Relaxed structures: Ca2Zr3O8

Films of Ca2Zr3O8 with (100) faces were cut to different thicknesses. Each has the bulk's composition, and bare surfaces. Indices refer to the conventional cell of the ordered crystal (C2/m). The in-plane lattice was held at the bulk's, and all atoms relaxed.

The (100) surface of Ca2Zr3O8 (C2/m), 5.2 Å film, relaxed in r2SCAN (VASP):
13
Lattice="6.5218 0 0 0 5.4278 0 0 0 17.6183" pbc="T T F"
Ca 0 3.408 6.881
O 0 1.341 7.621
O 1.747 4.338 7.72
O 4.775 4.338 7.72
O 3.261 1.575 7.785
Zr 1.6 0.672 8.809
Zr 4.922 0.672 8.809
Zr 3.261 3.386 8.809
O 3.261 5.197 9.833
O 1.747 2.435 9.898
O 4.775 2.435 9.898
O 0 0.004 9.997
Ca 0 3.365 10.738

The (100) surface of Ca2Zr3O8 (C2/m), 5.2 Å film, relaxed in PBEsol (GPAW):
13
Lattice="6.4716 0 0 0 5.3884 0 0 0 17.6183" pbc="T T F"
Ca 0 3.381 6.905
O 0 1.329 7.627
O 1.737 4.307 7.72
O 4.734 4.307 7.72
O 3.236 1.563 7.788
Zr 1.59 0.668 8.809
Zr 4.882 0.668 8.809
Zr 3.236 3.362 8.809
O 3.236 5.161 9.83
O 1.737 2.416 9.898
O 4.734 2.416 9.898
O 0 0.006 9.992
Ca 0 3.342 10.714

The (100) surface of Ca2Zr3O8 (C2/m), 10.5 Å film, relaxed in r2SCAN (VASP):
26
Lattice="6.5218 0 0 0 5.4278 0 0 0 22.8597" pbc="T T F"
Ca 0 3.439 6.898
O 0 1.348 7.55
O 3.261 1.591 7.749
O 1.79 4.316 7.696
O 4.732 4.316 7.696
Zr 1.573 0.655 8.739
Zr 4.949 0.655 8.739
Zr 3.261 3.367 8.814
O 3.261 5.231 9.848
O 0 5.327 9.834
O 1.805 2.349 9.954
O 4.717 2.349 9.954
Ca 0 3.33 11.126
Ca 3.261 1.402 11.734
O 1.456 2.382 12.905
O 5.066 2.382 12.905
O 3.261 4.832 13.025
O 0 4.928 13.012
Zr 0 1.365 14.045
Zr 1.688 4.077 14.12
Zr 4.834 4.077 14.12
O 0 3.14 15.111
O 1.471 0.415 15.164
O 5.051 0.415 15.164
O 3.261 3.383 15.309
Ca 3.261 1.292 15.961

The (100) surface of Ca2Zr3O8 (C2/m), 10.5 Å film, relaxed in PBEsol (GPAW):
26
Lattice="6.4716 0 0 0 5.3884 0 0 0 22.8597" pbc="T T F"
Ca 0 3.408 6.953
O 0 1.33 7.579
O 1.783 4.283 7.718
O 4.688 4.283 7.718
O 3.236 1.574 7.776
Zr 1.563 0.644 8.761
Zr 4.909 0.644 8.761
Zr 3.236 3.336 8.836
O 0 5.277 9.846
O 3.236 5.188 9.867
O 1.789 2.329 9.972
O 4.683 2.329 9.972
Ca 0 3.302 11.132
Ca 3.236 1.395 11.728
O 1.447 2.368 12.888
O 5.025 2.368 12.888
O 3.236 4.808 13.014
O 0 4.898 12.992
Zr 0 1.36 14.024
Zr 1.673 4.053 14.099
Zr 4.799 4.053 14.099
O 1.453 0.414 15.142
O 5.019 0.414 15.142
O 0 3.123 15.084
O 3.236 3.366 15.281
Ca 3.236 1.289 15.906

The (100) surface of Ca2Zr3O8 (C2/m), 15.7 Å film, relaxed in r2SCAN (VASP):
39
Lattice="6.5218 0 0 0 5.4278 0 0 0 28.1011" pbc="T T F"
Ca 0 3.438 6.876
O 0 1.351 7.533
O 3.261 1.591 7.728
O 1.79 4.316 7.672
O 4.732 4.316 7.672
Zr 1.573 0.653 8.72
Zr 4.949 0.653 8.72
Zr 3.261 3.366 8.789
O 3.261 5.23 9.824
O 0 5.322 9.81
O 1.807 2.349 9.935
O 4.715 2.349 9.935
Ca 0 3.317 11.099
Ca 3.261 1.412 11.716
O 1.427 2.355 12.884
O 5.095 2.355 12.884
O 3.261 4.842 12.953
O 0 4.943 12.977
Zr 0 1.345 14.051
Zr 1.721 4.059 14.051
Zr 4.8 4.059 14.051
O 0 3.175 15.124
O 3.261 3.275 15.149
O 1.427 0.334 15.217
O 5.095 0.334 15.217
Ca 3.261 1.278 16.385
Ca 0 4.8 17.002
O 1.807 0.34 18.166
O 4.715 0.34 18.166
O 0 2.796 18.291
O 3.261 2.887 18.277
Zr 3.261 4.751 19.312
Zr 1.573 2.037 19.381
Zr 4.949 2.037 19.381
O 3.261 1.099 20.373
O 1.79 3.801 20.429
O 4.732 3.801 20.429
O 0 1.339 20.569
Ca 0 4.679 21.226

The (100) surface of Ca2Zr3O8 (C2/m), 15.7 Å film, relaxed in PBEsol (GPAW):
39
Lattice="6.4716 0 0 0 5.3884 0 0 0 28.1011" pbc="T T F"
Ca 0 3.406 6.952
O 0 1.329 7.579
O 1.783 4.28 7.715
O 4.688 4.28 7.715
O 3.236 1.572 7.774
Zr 1.563 0.64 8.761
Zr 4.909 0.64 8.761
Zr 3.236 3.334 8.831
O 0 5.271 9.842
O 3.236 5.185 9.864
O 1.791 2.326 9.973
O 4.68 2.326 9.973
Ca 0 3.286 11.126
Ca 3.236 1.401 11.733
O 1.416 2.337 12.889
O 5.055 2.337 12.889
O 3.236 4.809 12.961
O 0 4.908 12.981
Zr 0 1.335 14.051
Zr 1.707 4.029 14.051
Zr 4.765 4.029 14.051
O 0 3.151 15.121
O 3.236 3.25 15.14
O 1.416 0.333 15.212
O 5.055 0.333 15.212
Ca 3.236 1.269 16.368
Ca 0 4.773 16.975
O 1.791 0.345 18.128
O 4.68 0.345 18.128
O 3.236 2.874 18.237
O 0 2.788 18.259
Zr 1.563 2.03 19.34
Zr 4.909 2.03 19.34
Zr 3.236 4.725 19.27
O 3.236 1.098 20.327
O 1.783 3.778 20.386
O 4.688 3.778 20.386
O 0 1.341 20.522
Ca 0 4.653 21.149
